Relaxed structures: RbKMnF4

In RbKMnF4, every Rb atom was replaced by Na, Cs or Tl. Each began in the structure of RbKMnF4, and the atoms and the lattice relaxed within its symmetry.

RbKMnF4 (I4mm), spin-polarized, relaxed in PBEsol (GPAW):
{"group": "I4mm", "cell": {"a": 4.215, "c": 13.438}, "sites": [["F", "2a", 0, 0, 0.158], ["F", "2a", 0, 0, 0.8449], ["F", "4b", 0, 0.5, 0.4966], ["K", "2a", 0, 0, 0.3567], ["Mn", "2a", 0, 0, 0.0004], ["Rb", "2a", 0, 0, 0.6467]]}

NaKMnF4 (I4mm), spin-polarized, unstable to distortion according to a learned potential, relaxed in PBEsol (GPAW):
{"group": "I4mm", "cell": {"a": 4.167, "c": 12.5}, "sites": [["F", "2a", 0, 0, 0.1624], ["F", "2a", 0, 0, 0.8283], ["F", "4b", 0, 0.5, 0.0049], ["K", "2a", 0, 0, 0.3559], ["Mn", "2a", 0, 0, 0.998], ["Na", "2a", 0, 0, 0.6457]]}

CsKMnF4 (I4mm), held on the lattice of RbKMnF4, spin-polarized, relaxed in PBEsol (GPAW):
{"group": "I4mm", "cell": {"a": 4.215, "c": 13.438}, "sites": [["Cs", "2a", 0, 0, 0.6492], ["F", "2a", 0, 0, 0.1584], ["F", "2a", 0, 0, 0.8488], ["F", "4b", 0, 0.5, 0.4918], ["K", "2a", 0, 0, 0.3586], ["Mn", "2a", 0, 0, 0.0015]]}
